Relaxed structures: AlGa3B2P6

One point defect at a time was put into AlGa3B2P6: P-on-Ga antisite (site 2 of 3); P-on-Ga antisite (site 3 of 3). The perfect cell has 24 atoms. Its lattice was held, and the atoms relaxed.

A neutral P-on-Ga antisite (site 2 of 3) in AlGa3B2P6 (Pm), 24-atom cell, relaxed in PBE (VASP):
24
Lattice="0 7.2745 0 -6.4214 -3.6372 -0.072 0.102 3.6372 8.996" pbc="T T T"
Al -3.206 1.819 0.092
B -0.062 3.655 0.056
Al -3.204 5.456 0.114
B -0.062 7.257 0.056
P -5.557 1.819 0.49
P -5.553 -1.819 0.614
P -1.925 -0.001 0.896
P -1.925 3.639 0.896
Ga -5.305 1.819 2.797
P -5.39 -1.819 2.883
B -2.006 3.651 2.91
B -2.006 7.261 2.91
P -3.973 -0.038 3.48
P -3.973 3.676 3.48
P -1.311 1.819 3.615
P -1.135 5.456 3.613
Ga -4.245 -0.03 5.908
Ga -4.245 3.668 5.908
Ga -1.024 1.819 6.01
Ga -0.987 5.456 5.974
P -3.183 1.819 6.77
P -3.114 5.456 6.776
P 0.045 3.644 6.997
P 0.045 7.267 6.997

A neutral P-on-Ga antisite (site 3 of 3) in AlGa3B2P6 (Pm), 24-atom cell, spin-polarized, relaxed in PBE (VASP):
24
Lattice="0 7.2745 0 -6.4214 -3.6372 -0.072 0.102 3.6372 8.996" pbc="T T T"
Al -3.168 1.819 0.014
B -0.081 3.661 0.086
Al -3.24 5.456 0.113
B -0.081 7.25 0.086
P -5.583 -1.819 0.537
P -5.523 1.819 0.507
P -1.967 0.008 0.881
P -1.967 3.63 0.881
Ga -5.439 1.819 2.849
Ga -5.378 -1.819 2.855
B -2.137 -0.021 2.88
B -2.137 3.658 2.88
P -4.078 0.014 3.527
P -4.078 3.624 3.527
P -1.342 5.456 3.497
P -1.232 1.819 3.612
Ga -4.157 3.67 5.901
Ga -4.157 7.241 5.901
Ga -1.034 1.819 5.977
P -0.69 5.456 6.073
P -2.846 5.456 6.692
P -3.154 1.819 6.802
P -6.336 -0.032 7.012
P -6.336 3.669 7.012
